Relaxed structures: TiRu3O8

One point defect at a time was put into TiRu3O8: O vacancy (site 1 of 4); Ti vacancy; Ti-on-Ru antisite (site 2 of 2). The perfect cell has 48 atoms. Its lattice was held, and the atoms relaxed.

TiRu3O8 (P2/m), relaxed in r2SCAN:
{"group": "P2/m", "cell": {"a": 4.533, "b": 3.068, "c": 9.014, "beta": 90.02}, "sites": [["O", "2m", 0.3065, 0, 0.4015], ["O", "2m", 0.3086, 0, 0.9015], ["O", "2n", 0.1906, 0.5, 0.1538], ["O", "2n", 0.1924, 0.5, 0.65], ["Ru", "1h", 0.5, 0.5, 0.5], ["Ru", "2m", 0.0018, 0, 0.2544], ["Ti", "1e", 0.5, 0.5, 0]]}

A neutral O vacancy (site 1 of 4) in TiRu3O8 (P2/m), 48-atom cell, relaxed in r2SCAN:
47
Lattice="-4.5327 6.1365 0.0009 -4.5327 -6.1365 0.0009 4.531 0 9.0136" pbc="T T T"
Ti -6.781 1.534 0.021
Ti -2.434 1.534 0.171
O -5.891 -3.117 0.832
O -1.359 0.049 0.831
O -5.925 -0.015 0.883
O -5.925 3.083 0.883
O -3.622 -4.602 1.399
O -3.65 -1.522 1.379
O -3.7 1.534 1.429
O -3.65 4.59 1.379
Ru -4.513 -3.072 2.288
Ru -4.556 -0.026 2.324
Ru 0.02 0.004 2.287
Ru -4.556 3.094 2.324
O -0.86 1.534 3.141
O -5.418 -1.546 3.158
O -0.885 -1.522 3.158
O -5.421 1.534 3.174
O -3.149 -3.068 3.625
O -3.153 0.006 3.623
O 1.383 -0.001 3.624
O -3.153 3.062 3.623
Ru -2.277 -4.602 4.521
Ru -2.269 -1.523 4.507
Ru -2.254 1.534 4.491
Ru -2.269 4.591 4.507
O -1.401 -3.069 5.411
O -5.934 0 5.412
O -1.39 0.007 5.392
O -1.39 3.062 5.392
O -3.665 -1.536 5.849
O 0.868 -1.532 5.848
O -3.658 1.534 5.85
O 0.849 1.534 5.848
Ru 0.013 -3.064 6.698
Ru -4.52 -0.004 6.699
Ru -0.007 -0.005 6.714
Ru -0.007 3.073 6.714
O -0.866 -1.534 7.635
O -0.854 1.534 7.62
O -0.866 4.603 7.635
O 1.376 -3.086 8.136
O -3.156 0.018 8.137
O 1.452 0.046 8.093
O 1.452 3.022 8.093
Ti -2.264 -1.526 8.995
Ti 2.269 -1.542 8.994

A neutral O vacancy (site 1 of 4) in TiRu3O8 (P2/m), 48-atom cell, relaxed in PBEsol:
47
Lattice="-4.5242 6.1063 -0.0003 -4.5242 -6.1063 -0.0003 4.5247 0 8.9867" pbc="T T T"
Ti -6.756 1.527 0.024
Ti -2.408 1.527 0.172
O -5.887 -3.09 0.84
O -1.363 0.037 0.84
O -5.916 -0.017 0.882
O -5.916 3.07 0.882
O -3.64 -4.58 1.41
O -3.643 -1.513 1.364
O -3.701 1.527 1.438
O -3.643 4.566 1.364
Ru -4.506 -3.04 2.276
Ru -4.542 -0.035 2.314
Ru 0.019 -0.013 2.276
Ru -4.542 3.088 2.314
O -0.838 1.527 3.118
O -5.415 -1.535 3.162
O -0.891 -1.518 3.162
O -5.394 1.527 3.151
O -3.136 -3.051 3.613
O -3.135 0.004 3.612
O 1.388 -0.003 3.613
O -3.135 3.049 3.612
Ru -2.27 -4.58 4.502
Ru -2.267 -1.518 4.503
Ru -2.238 1.527 4.47
Ru -2.267 4.571 4.503
O -1.403 -3.064 5.395
O -5.927 0.011 5.395
O -1.387 0.006 5.374
O -1.387 3.047 5.374
O -3.65 -1.533 5.83
O 0.874 -1.52 5.83
O -3.647 1.527 5.823
O 0.843 1.527 5.838
Ru 0.013 -3.078 6.674
Ru -4.511 0.025 6.674
Ru 0 -0.017 6.696
Ru 0 3.07 6.696
O -0.865 -1.544 7.607
O -0.844 1.527 7.587
O -0.865 4.597 7.607
O 1.374 -3.08 8.105
O -3.15 0.027 8.105
O 1.435 0.044 8.078
O 1.435 3.009 8.078
Ti -2.265 -1.512 8.943
Ti 2.259 -1.541 8.943

A neutral Ti vacancy in TiRu3O8 (P2/m), 48-atom cell, relaxed in r2SCAN:
{"group": "C2/m", "cell": {"a": 9.065, "b": 12.273, "c": 10.088, "beta": 116.68}, "sites": [["O", "4i", 0.0197, 0.5, 0.3464], ["O", "4i", 0.0239, 0, 0.351], ["O", "4i", 0.2357, 0, 0.1579], ["O", "4i", 0.2452, 0, 0.8251], ["O", "8j", 0.0234, 0.2461, 0.3554], ["O", "8j", 0.0476, 0.1229, 0.9025], ["O", "8j", 0.0525, 0.3584, 0.8927], ["O", "8j", 0.1988, 0.3744, 0.5979], ["O", "8j", 0.2056, 0.1255, 0.5977], ["O", "8j", 0.227, 0.2525, 0.1577], ["Ru", "4f", 0.25, 0.25, 0.5], ["Ru", "4i", 0.2469, 0.5, 0.4996], ["Ru", "8j", 0.1227, 0.3732, 0.7498], ["Ru", "8j", 0.1258, 0.1252, 0.7481], ["Ti", "2a", 0, 0, 0], ["Ti", "4g", 0, 0.2562, 0]]}

A neutral Ti vacancy in TiRu3O8 (P2/m), 48-atom cell, relaxed in PBEsol:
{"group": "C2/m", "cell": {"a": 9.048, "b": 12.213, "c": 10.06, "beta": 116.72}, "sites": [["O", "4i", 0.0782, 0.5, 0.8413], ["O", "4i", 0.081, 0, 0.8252], ["O", "4i", 0.1724, 0, 0.6491], ["O", "4i", 0.1726, 0.5, 0.6536], ["O", "8j", 0.069, 0.248, 0.842], ["O", "8j", 0.1026, 0.3745, 0.4028], ["O", "8j", 0.1076, 0.1256, 0.4022], ["O", "8j", 0.1454, 0.3772, 0.098], ["O", "8j", 0.16, 0.1418, 0.1074], ["O", "8j", 0.1678, 0.247, 0.6442], ["Ru", "4f", 0.25, 0.25, 0.5], ["Ru", "4i", 0.2481, 0.5, 0.5012], ["Ru", "8j", 0.1229, 0.1257, 0.7478], ["Ru", "8j", 0.1259, 0.3727, 0.7488], ["Ti", "2b", 0, 0.5, 0], ["Ti", "4g", 0, 0.2427, 0]]}

A neutral Ti-on-Ru antisite (site 2 of 2) in TiRu3O8 (P2/m), 48-atom cell, relaxed in r2SCAN:
{"group": "C2/m", "cell": {"a": 9.065, "b": 12.273, "c": 10.088, "beta": 116.68}, "sites": [["O", "4i", 0.0157, 0, 0.8477], ["O", "4i", 0.0193, 0.5, 0.8447], ["O", "4i", 0.228, 0.5, 0.6538], ["O", "4i", 0.2315, 0, 0.6507], ["O", "8j", 0.0195, 0.2493, 0.847], ["O", "8j", 0.0472, 0.3733, 0.4029], ["O", "8j", 0.0493, 0.1214, 0.3998], ["O", "8j", 0.2025, 0.3752, 0.0988], ["O", "8j", 0.204, 0.1253, 0.0971], ["O", "8j", 0.2276, 0.2498, 0.6497], ["Ru", "2d", 0, 0.5, 0.5], ["Ru", "4h", 0, 0.2465, 0.5], ["Ru", "8j", 0.124, 0.3743, 0.2547], ["Ru", "8j", 0.1285, 0.1257, 0.2517], ["Ti", "2c", 0, 0, 0.5], ["Ti", "4e", 0.25, 0.25, 0], ["Ti", "4i", 0.2498, 0.5, 0.0045]]}

A neutral Ti-on-Ru antisite (site 2 of 2) in TiRu3O8 (P2/m), 48-atom cell, relaxed in PBEsol:
{"group": "C2/m", "cell": {"a": 9.048, "b": 12.213, "c": 10.06, "beta": 116.72}, "sites": [["O", "4i", 0.0749, 0.5, 0.3455], ["O", "4i", 0.0832, 0, 0.3482], ["O", "4i", 0.1675, 0.5, 0.154], ["O", "4i", 0.1745, 0, 0.1576], ["O", "8j", 0.0777, 0.2495, 0.3513], ["O", "8j", 0.1033, 0.1249, 0.901], ["O", "8j", 0.1072, 0.3749, 0.903], ["O", "8j", 0.1432, 0.3731, 0.5966], ["O", "8j", 0.1494, 0.1214, 0.6005], ["O", "8j", 0.1726, 0.2509, 0.1524], ["Ru", "2d", 0, 0.5, 0.5], ["Ru", "4h", 0, 0.2461, 0.5], ["Ru", "8j", 0.1228, 0.3736, 0.2517], ["Ru", "8j", 0.1304, 0.1266, 0.2546], ["Ti", "2c", 0, 0, 0.5], ["Ti", "4e", 0.25, 0.25, 0], ["Ti", "4i", 0.2457, 0, 0.9958]]}
